Computed properties of Nb2PtNiCu2Al2 (P-4m2)

This crystal was derived from Ti2PtNiCu2Al2 (P-4m2) by replacing Ti by Nb.

We optimised the atoms and lattice with plane-wave r2SCAN in our DFT code, keeping the symmetry. For comparison we relaxed it with PBEsol (our DFT code) and rVV10 (VASP).

Computing times, on virtual CPUs of a shared AMD EPYC server
Method | k-points | One run
r2SCAN (our DFT code) | 10×10×7 | 2.1 min on 1 CPU
PBEsol (our DFT code) | 10×10×7 | 77 s on 1 CPU
rVV10 (VASP) | 10×10×7 | not given
One run is the wall time to compute the 8-atom cell from scratch, at fixed geometry with those k-points, plus any analysis of its bands, orbitals and charges, which differs between methods.

The properties listed below are for a state with no moment on Ni. The density of states is a broadened average over interpolated bands, and can be 20% or more from the value at the Fermi level itself.

Formation energy (eV/atom): r2SCAN gives −0.385, PBEsol gives −0.357
Volume per atom (Å³): r2SCAN gives 14.27, PBEsol gives 14.08, rVV10 gives 14.90
Bulk modulus (GPa): r2SCAN gives 187, PBEsol gives 189
Density of states at E_F (states/eV per atom): r2SCAN gives 0.49, PBEsol gives 0.55, rVV10 gives 0.58
Shear modulus (GPa): r2SCAN gives 45, PBEsol gives 44
Debye temperature from elasticity (K): r2SCAN gives 309, PBEsol gives 307
Highest phonon at Γ (cm⁻¹): PBEsol gives 312

It has no band gap in r2SCAN. The machine-learned potential SevenNet-l3i5 has no result, as it relaxes the crystal to another structure.

At 0 K, PBEsol finds no imaginary vibration at the zone centre.

The crystal is tetragonal (P-4m2). Its primitive cell in extended XYZ format, in Å:
8
Lattice="4.2655 0 0 0 4.2655 0 0 0 6.2747" pbc="T T T"
Al 0 2.133 4.745
Al 2.133 0 1.53
Nb 0 2.133 1.469
Nb 2.133 0 4.806
Ni 0 0 0
Cu 2.133 2.133 0
Cu 0 0 3.137
Pt 2.133 2.133 3.137